Relaxed structures: Al2Ga4P3As3

One point defect at a time was put into Al2Ga4P3As3: P-on-Ga antisite (site 2 of 4); Ga-on-Al antisite (next to 1 As and 3 P). The perfect cell has 36 atoms. Its lattice was held, and the atoms relaxed.

Al2Ga4P3As3 (P1), relaxed in r2SCAN:
36
Lattice="5.9016 1.1357 6.4286 -5.9017 1.1359 6.4286 0.0001 -9.0867 6.4286" pbc="T T T"
As 0.001 0.003 2.409
Al 0.001 -4.54 3.267
Ga -1.965 -1.135 3.259
Ga 1.967 -1.14 3.259
P -0.003 -4.543 5.632
P -1.965 -1.135 5.624
P 1.966 -1.137 5.624
Ga 0 -2.271 6.385
As -1.967 -5.681 8.837
As 1.967 -5.682 8.832
As -3.934 -2.274 8.832
As 0.001 -2.268 8.837
As 3.934 -2.273 8.837
As -1.968 1.134 8.837
As 1.967 1.133 8.832
Ga -3.935 -6.819 9.688
Al 0.001 -6.812 9.696
Ga 3.937 -6.814 9.687
Ga -1.965 -3.407 9.687
Ga 1.967 -3.411 9.688
Al 0 0.003 9.696
P -3.935 -6.816 12.053
P -0.002 -6.815 12.061
P 3.937 -6.815 12.053
P -1.965 -3.407 12.053
P 1.966 -3.409 12.053
P -0.003 0 12.061
Ga -1.972 -7.952 12.812
Al 1.97 -7.95 12.81
Al -3.932 -4.543 12.81
Ga 0 -4.542 12.813
Ga 3.93 -4.545 12.812
Ga -1.972 -1.137 12.812
Al 1.97 -1.135 12.81
As 0.001 -4.54 15.266
Ga 0 -6.814 19.242

A neutral P-on-Ga antisite (site 2 of 4) in Al2Ga4P3As3 (P1), 36-atom cell, relaxed in r2SCAN:
36
Lattice="5.9016 1.1357 6.4286 -5.9017 1.1359 6.4286 0.0001 -9.0867 6.4286" pbc="T T T"
As -0.012 0.01 2.417
Al -0.003 -4.541 3.275
Ga 1.942 -1.151 3.253
Ga -1.969 -1.142 3.272
P 0.001 -4.55 5.636
P -1.97 -1.22 5.632
P 1.966 -1.135 5.622
Ga 0.01 -2.29 6.39
As -1.965 -5.687 8.845
As 1.968 -5.671 8.827
As -3.938 -2.281 8.833
As 0.002 -2.273 8.839
As 3.936 -2.272 8.83
As -1.982 1.136 8.826
As 1.974 1.136 8.837
Ga -3.934 -6.82 9.702
Al 0.013 -6.804 9.707
Ga 3.936 -6.795 9.675
Ga -1.965 -3.41 9.688
Ga 1.972 -3.405 9.695
Al 0.006 -0.001 9.68
P 3.934 -6.818 12.043
P -4.008 -6.785 12.065
P 0.087 -6.764 12.06
P -1.96 -3.41 12.051
P 1.974 -3.401 12.055
P -0.01 0.004 12.051
P -1.975 -7.954 12.778
Al 1.988 -7.948 12.812
Al -3.933 -4.532 12.81
Ga 0.018 -4.524 12.814
Ga 3.93 -4.548 12.816
Ga -1.974 -1.14 12.803
Al 1.956 -1.146 12.812
As 0.01 -4.538 15.266
Ga -0.026 -6.816 19.248

A neutral P-on-Ga antisite (site 2 of 4) in Al2Ga4P3As3 (P1), 36-atom cell, relaxed in PBEsol:
36
Lattice="5.8916 1.1342 6.4185 -5.8919 1.1344 6.4186 0.0001 -9.0708 6.4179" pbc="T T T"
As -0.011 0.009 2.409
Ga 1.943 -1.147 3.244
Al -0.002 -4.531 3.274
Ga -1.963 -1.139 3.269
P -0.002 -4.542 5.632
P -1.96 -1.203 5.624
P 1.964 -1.137 5.608
Ga 0.012 -2.284 6.377
As -1.963 -5.675 8.827
As 1.963 -5.661 8.818
As -3.927 -2.276 8.817
As 0.003 -2.269 8.823
As 3.927 -2.267 8.815
As -1.978 1.139 8.8
As 1.974 1.136 8.822
Ga -3.924 -6.807 9.69
Al 0.007 -6.794 9.699
Ga 3.931 -6.782 9.661
Ga -1.96 -3.403 9.675
Ga 1.968 -3.398 9.682
Al 0.006 0.003 9.666
P -3.987 -6.78 12.049
P 3.927 -6.805 12.022
P -1.955 -3.402 12.033
P 1.969 -3.399 12.036
P -0.013 0.007 12.034
P 0.056 -6.765 12.057
P -1.971 -7.941 12.752
Al 1.98 -7.938 12.788
Al -3.926 -4.525 12.788
Ga 0.014 -4.516 12.796
Ga 3.922 -4.542 12.792
Ga -1.97 -1.137 12.781
Al 1.954 -1.141 12.785
As 0.012 -4.53 15.243
Ga -0.025 -6.802 19.215

A neutral Ga-on-Al antisite (next to 1 As and 3 P) in Al2Ga4P3As3 (P1), 36-atom cell, relaxed in r2SCAN:
36
Lattice="5.9016 1.1357 6.4286 -5.9017 1.1359 6.4286 0.0001 -9.0867 6.4286" pbc="T T T"
As 0.001 0.003 2.408
Al 0.003 -4.541 3.267
Ga -1.966 -1.135 3.259
Ga 1.967 -1.14 3.26
P 0 -4.544 5.632
P -1.964 -1.135 5.624
P 1.966 -1.137 5.626
Ga 0.001 -2.273 6.386
As -1.968 -5.68 8.836
As 1.967 -5.682 8.836
As -3.934 -2.274 8.832
As 0 -2.269 8.838
As 3.935 -2.273 8.838
As -1.968 1.135 8.836
As 1.967 1.134 8.834
Ga -3.935 -6.816 9.688
Al -0.002 -6.813 9.694
Ga 3.937 -6.814 9.685
Ga -1.967 -3.408 9.689
Ga 1.967 -3.41 9.686
Al 0 0.003 9.696
P -3.935 -6.814 12.052
P -0.002 -6.814 12.06
P 3.937 -6.814 12.052
P -1.966 -3.408 12.053
P 1.967 -3.409 12.052
P -0.003 0 12.061
Al 1.97 -7.95 12.811
Ga -1.972 -7.95 12.812
Ga -3.931 -4.544 12.813
Ga -0.001 -4.543 12.813
Ga 3.932 -4.544 12.812
Ga -1.973 -1.138 12.813
Al 1.97 -1.136 12.809
As 0.001 -4.54 15.265
Ga 0.001 -6.812 19.241

A neutral Ga-on-Al antisite (next to 1 As and 3 P) in Al2Ga4P3As3 (P1), 36-atom cell, relaxed in PBEsol:
36
Lattice="5.8916 1.1342 6.4185 -5.8919 1.1344 6.4186 0.0001 -9.0708 6.4179" pbc="T T T"
As 0.001 0.001 2.402
Al 0.003 -4.533 3.265
Ga -1.961 -1.133 3.255
Ga 1.963 -1.137 3.256
P -0.001 -4.536 5.628
P -1.958 -1.132 5.615
P 1.963 -1.138 5.617
Ga 0.001 -2.269 6.374
As -1.967 -5.669 8.819
As 1.966 -5.671 8.82
As -3.925 -2.268 8.817
As 0 -2.266 8.823
As 3.927 -2.268 8.822
As -1.967 1.134 8.82
As 1.966 1.134 8.82
Ga -3.929 -6.804 9.675
Al -0.003 -6.801 9.681
Ga 3.931 -6.802 9.671
Ga -1.963 -3.402 9.676
Ga 1.963 -3.404 9.672
Al 0 0.004 9.683
P -3.929 -6.802 12.033
P -0.005 -6.8 12.045
P 3.933 -6.8 12.033
P -1.963 -3.402 12.035
P 1.963 -3.406 12.032
P -0.006 0.003 12.046
Ga -1.971 -7.936 12.789
Al 1.967 -7.936 12.787
Ga -3.924 -4.535 12.79
Ga -0.002 -4.533 12.791
Ga 3.925 -4.536 12.789
Ga -1.971 -1.137 12.791
Al 1.967 -1.133 12.784
As 0.001 -4.533 15.239
Ga 0.001 -6.798 19.209
